Relaxed structures: Pb4SnS4Se

In Pb4SnS4Se, every Sn atom was replaced by Mg or Pt. Each began in the structure of Pb4SnS4Se, and the atoms and the lattice relaxed within its symmetry.

Pb4SnS4Se (R-3m), relaxed in PBEsol (our DFT code):
{"group": "R-3m", "cell": {"a": 4.179, "c": 51.18}, "sites": [["Pb", "6c", 0, 0, 0.2024], ["Pb", "6c", 0, 0, 0.3979], ["S", "6c", 0, 0, 0.0978], ["S", "6c", 0, 0, 0.3022], ["Se", "3b", 0, 0, 0.5], ["Sn", "3a", 0, 0, 0]]}

Pb4SnS4Se (R-3m), relaxed in OFR2 (VASP):
{"group": "R-3m", "cell": {"a": 4.188, "c": 51.297}, "sites": [["Pb", "6c", 0, 0, 0.2023], ["Pb", "6c", 0, 0, 0.398], ["S", "6c", 0, 0, 0.0979], ["S", "6c", 0, 0, 0.3021], ["Se", "3b", 0, 0, 0.5], ["Sn", "3a", 0, 0, 0]]}

Pb4SnS4Se (R-3m), relaxed in PBE0 (our DFT code):
{"group": "R-3m", "cell": {"a": 4.23, "c": 51.873}, "sites": [["Pb", "6c", 0, 0, 0.2023], ["Pb", "6c", 0, 0, 0.3981], ["S", "6c", 0, 0, 0.0979], ["S", "6c", 0, 0, 0.3019], ["Se", "3b", 0, 0, 0.5], ["Sn", "3a", 0, 0, 0]]}

Pb4SnS4Se (R-3m), relaxed in rev-vdW-DF2 (CP2K):
{"group": "R-3m", "cell": {"a": 4.286, "c": 52.492}, "sites": [["Pb", "6c", 0, 0, 0.2023], ["Pb", "6c", 0, 0, 0.3981], ["S", "6c", 0, 0, 0.0979], ["S", "6c", 0, 0, 0.3019], ["Se", "3b", 0, 0, 0.5], ["Sn", "3a", 0, 0, 0]]}

Pb4MgS4Se (R-3m), relaxed in PBEsol (our DFT code):
{"group": "R-3m", "cell": {"a": 4.092, "c": 50.8}, "sites": [["Mg", "3a", 0, 0, 0], ["Pb", "6c", 0, 0, 0.2035], ["Pb", "6c", 0, 0, 0.3949], ["S", "6c", 0, 0, 0.0957], ["S", "6c", 0, 0, 0.3071], ["Se", "3b", 0, 0, 0.5]]}

Pb4MgS4Se (R-3m), relaxed in r2SCAN (our DFT code):
{"group": "R-3m", "cell": {"a": 4.13, "c": 51.486}, "sites": [["Mg", "3a", 0, 0, 0], ["Pb", "6c", 0, 0, 0.2034], ["Pb", "6c", 0, 0, 0.3949], ["S", "6c", 0, 0, 0.0958], ["S", "6c", 0, 0, 0.3071], ["Se", "3b", 0, 0, 0.5]]}

Pb4MgS4Se (R-3m), relaxed in OFR2 (VASP):
{"group": "R-3m", "cell": {"a": 4.09, "c": 50.944}, "sites": [["Mg", "3a", 0, 0, 0], ["Pb", "6c", 0, 0, 0.2034], ["Pb", "6c", 0, 0, 0.3948], ["S", "6c", 0, 0, 0.0957], ["S", "6c", 0, 0, 0.3073], ["Se", "3b", 0, 0, 0.5]]}

Pb4MgS4Se (R-3m), relaxed in HSE06 (our DFT code):
{"group": "R-3m", "cell": {"a": 4.129, "c": 51.31}, "sites": [["Mg", "3a", 0, 0, 0], ["Pb", "6c", 0, 0, 0.2034], ["Pb", "6c", 0, 0, 0.3948], ["S", "6c", 0, 0, 0.0957], ["S", "6c", 0, 0, 0.307], ["Se", "3b", 0, 0, 0.5]]}

Pb4MgS4Se (R-3m), relaxed in PBE0 (our DFT code):
{"group": "R-3m", "cell": {"a": 4.129, "c": 51.37}, "sites": [["Mg", "3a", 0, 0, 0], ["Pb", "6c", 0, 0, 0.2034], ["Pb", "6c", 0, 0, 0.3948], ["S", "6c", 0, 0, 0.0957], ["S", "6c", 0, 0, 0.307], ["Se", "3b", 0, 0, 0.5]]}

Pb4PtS4Se (R-3m), unstable to distortion according to a learned potential, relaxed in r2SCAN (our DFT code):
{"group": "R-3m", "cell": {"a": 4.128, "c": 49.697}, "sites": [["Pb", "6c", 0, 0, 0.2048], ["Pb", "6c", 0, 0, 0.3907], ["Pt", "3a", 0, 0, 0], ["S", "6c", 0, 0, 0.0927], ["S", "6c", 0, 0, 0.313], ["Se", "3b", 0, 0, 0.5]]}

Pb4PtS4Se (R-3m), unstable to distortion according to a learned potential, relaxed in OFR2 (VASP):
{"group": "R-3m", "cell": {"a": 4.088, "c": 49.351}, "sites": [["Pb", "6c", 0, 0, 0.2047], ["Pb", "6c", 0, 0, 0.391], ["Pt", "3a", 0, 0, 0], ["S", "6c", 0, 0, 0.0927], ["S", "6c", 0, 0, 0.313], ["Se", "3b", 0, 0, 0.5]]}

Pb4PtS4Se (R-3m), unstable to distortion according to a learned potential, relaxed in HSE06 (our DFT code):
{"group": "R-3m", "cell": {"a": 4.125, "c": 49.419}, "sites": [["Pb", "6c", 0, 0, 0.2049], ["Pb", "6c", 0, 0, 0.3905], ["Pt", "3a", 0, 0, 0], ["S", "6c", 0, 0, 0.0925], ["S", "6c", 0, 0, 0.3137], ["Se", "3b", 0, 0, 0.5]]}

Pb4PtS4Se (R-3m), unstable to distortion according to a learned potential, relaxed in rev-vdW-DF2 (CP2K):
{"group": "R-3m", "cell": {"a": 4.168, "c": 50.454}, "sites": [["Pb", "6c", 0, 0, 0.2047], ["Pb", "6c", 0, 0, 0.3908], ["Pt", "3a", 0, 0, 0], ["S", "6c", 0, 0, 0.0926], ["S", "6c", 0, 0, 0.3137], ["Se", "3b", 0, 0, 0.5]]}
